Ti3C2V (P63/mmc)

This crystal was built from Ti3C2Si (P63/mmc) by replacing Si by V.

The geometry is from r2SCAN (our DFT code, 500 eV cutoff) under symmetry constraints. Values from the hybrid HSE06 (our DFT code), PBEsol (our DFT code) and the machine-learned potential SevenNet-0 follow a separate relaxation.

Computing times, on virtual CPUs of a shared Intel Xeon server
Method | k-points | One run
r2SCAN (our DFT code) | 11×11×2 | 74 s on 1 CPU
PBEsol (our DFT code) | 11×11×2 | 42 s on 1 CPU
SCAN+rVV10 (VASP) | 11×11×2 | not given
r2SCAN+SOC (our DFT code) | 11×11×2 | 1.9 min on 2 CPUs
HISS (our DFT code) | 10×10×2 | 90 s on 4 CPUs
HSE06 (our DFT code) | 10×10×2 | 2.1 min on 4 CPUs
SevenNet-0 | n/a | under 1 s on 1 CPU
One run is the wall time to compute the 12-atom cell from scratch, at fixed geometry with those k-points, plus any analysis of its bands, orbitals and charges, which differs between methods.

The formation energy's elemental references include diamond-cubic C. HSE06 tends to make a metal's bands too wide and its moments too large, so a GGA is often nearer to measurement. The density of states is a broadened average over interpolated bands, and can be 20% or more from the value at the Fermi level itself.

The crystal is hexagonal, P63/mmc (No. 194), with a = 3.002 Å, c = 18.964 Å. Its sites are C 4f (2/3, 1/3, 0.0683); V 2b (0, 0, 1/4); Ti 2a (0, 0, 0), 4f (1/3, 2/3, 0.1289).

At 0 K, PBEsol finds an imaginary vibration in a supercell of 600 atoms, which may only come from too few k-points, though PBEsol in the program VASP finds no imaginary vibration at the zone centre.

Formation energy (eV/atom): r2SCAN gives −0.623, HSE06 gives −0.613, PBEsol gives −0.549, SevenNet-0 gives −0.573
Volume per atom (Å³): r2SCAN gives 12.33, HSE06 gives 12.19, PBEsol gives 11.98, SevenNet-0 gives 12.67
Bulk modulus (GPa): PBEsol gives 171, SevenNet-0 gives 134
Density of states within 0.4 eV of E_F (states/eV per atom): r2SCAN gives 0.70, HSE06 gives 0.49, PBEsol gives 0.73
Shear modulus (GPa): PBEsol gives 61, SevenNet-0 gives 54
Debye temperature from elasticity (K): PBEsol gives 506, SevenNet-0 gives 481
Highest phonon at Γ (cm⁻¹): HSE06 gives 703, PBEsol gives 677, SevenNet-0 gives 705

It has no band gap in r2SCAN, and the states at the Fermi level are mainly V d and Ti d. It has none in HISS or HSE06 either.